Relaxed structures: Sr2PdAg

Films of Sr2PdAg with (110) faces were cut to different thicknesses. Each has the bulk's composition, and bare surfaces. Indices refer to the conventional cell of the ordered crystal (P4/mmm). The in-plane lattice was held at the bulk's, and all atoms relaxed.

Sr2PdAg (P4/mmm), relaxed in r2SCAN:
{"group": "P4/mmm", "cell": {"a": 3.776, "c": 7.683}, "sites": [["Ag", "1d", 0.5, 0.5, 0.5], ["Pd", "1c", 0.5, 0.5, 0], ["Sr", "2g", 0, 0, 0.2347]]}

Sr2PdAg (P4/mmm), relaxed in PBEsol:
{"group": "P4/mmm", "cell": {"a": 3.719, "c": 7.587}, "sites": [["Ag", "1d", 0.5, 0.5, 0.5], ["Pd", "1c", 0.5, 0.5, 0], ["Sr", "2g", 0, 0, 0.2348]]}

The (110) surface of Sr2PdAg (P4/mmm), 5.3 Å film, relaxed in r2SCAN:
8
Lattice="7.683 0 0 0 5.3395 0 0 0 15.6463" pbc="T T F"
Sr 1.834 2.67 6.315
Sr 5.849 2.67 6.315
Ag 3.842 0 6.938
Pd 0 0 7.029
Pd 0 2.67 8.618
Ag 3.842 2.67 8.708
Sr 1.834 0 9.332
Sr 5.849 0 9.332

The (110) surface of Sr2PdAg (P4/mmm), 5.3 Å film, relaxed in PBEsol:
8
Lattice="7.5868 0 0 0 5.259 0 0 0 15.6463" pbc="T T F"
Sr 1.814 2.629 6.316
Sr 5.773 2.629 6.316
Ag 3.793 0 6.97
Pd 0 0 7.059
Pd 0 2.629 8.588
Ag 3.793 2.629 8.676
Sr 1.814 0 9.331
Sr 5.773 0 9.331

The (110) surface of Sr2PdAg (P4/mmm), 7.9 Å film, relaxed in r2SCAN:
12
Lattice="7.683 0 0 0 5.3395 0 0 0 18.2926" pbc="T T F"
Sr 1.823 2.67 6.417
Sr 5.86 2.67 6.417
Pd 0 0 6.705
Ag 3.842 0 6.668
Sr 1.794 0 9.146
Sr 5.889 0 9.146
Pd 0 2.67 9.146
Ag 3.842 2.67 9.146
Pd 0 0 11.588
Ag 3.842 0 11.625
Sr 1.823 2.67 11.876
Sr 5.86 2.67 11.876

The (110) surface of Sr2PdAg (P4/mmm), 7.9 Å film, relaxed in PBEsol:
12
Lattice="7.5868 0 0 0 5.259 0 0 0 18.2926" pbc="T T F"
Sr 1.8 2.629 6.452
Sr 5.787 2.629 6.452
Pd 0 0 6.741
Ag 3.793 0 6.707
Sr 1.775 0 9.146
Sr 5.812 0 9.146
Pd 0 2.629 9.146
Ag 3.793 2.629 9.146
Pd 0 0 11.551
Ag 3.793 0 11.586
Sr 1.8 2.629 11.84
Sr 5.787 2.629 11.84

The (110) surface of Sr2PdAg (P4/mmm), 10.6 Å film, relaxed in r2SCAN:
16
Lattice="7.683 0 0 0 5.3395 0 0 0 20.9389" pbc="T T F"
Sr 1.826 2.67 6.323
Sr 5.857 2.67 6.323
Pd 0 0 6.804
Ag 3.842 0 6.77
Pd 0 2.67 8.819
Ag 3.842 2.67 8.872
Sr 1.8 0 9.217
Sr 5.883 0 9.217
Sr 1.8 2.67 11.722
Sr 5.883 2.67 11.722
Pd 0 0 12.12
Ag 3.842 0 12.067
Pd 0 2.67 14.135
Ag 3.842 2.67 14.169
Sr 1.826 0 14.615
Sr 5.857 0 14.615

The (110) surface of Sr2PdAg (P4/mmm), 10.6 Å film, relaxed in PBEsol:
16
Lattice="7.5868 0 0 0 5.259 0 0 0 20.9389" pbc="T T F"
Sr 1.805 2.629 6.359
Sr 5.782 2.629 6.359
Ag 3.793 0 6.847
Pd 0 0 6.873
Pd 0 2.629 8.801
Ag 3.793 2.629 8.856
Sr 1.779 0 9.247
Sr 5.808 0 9.247
Sr 1.779 2.629 11.692
Sr 5.808 2.629 11.692
Pd 0 0 12.138
Ag 3.793 0 12.083
Pd 0 2.629 14.066
Ag 3.793 2.629 14.092
Sr 1.805 0 14.579
Sr 5.782 0 14.579
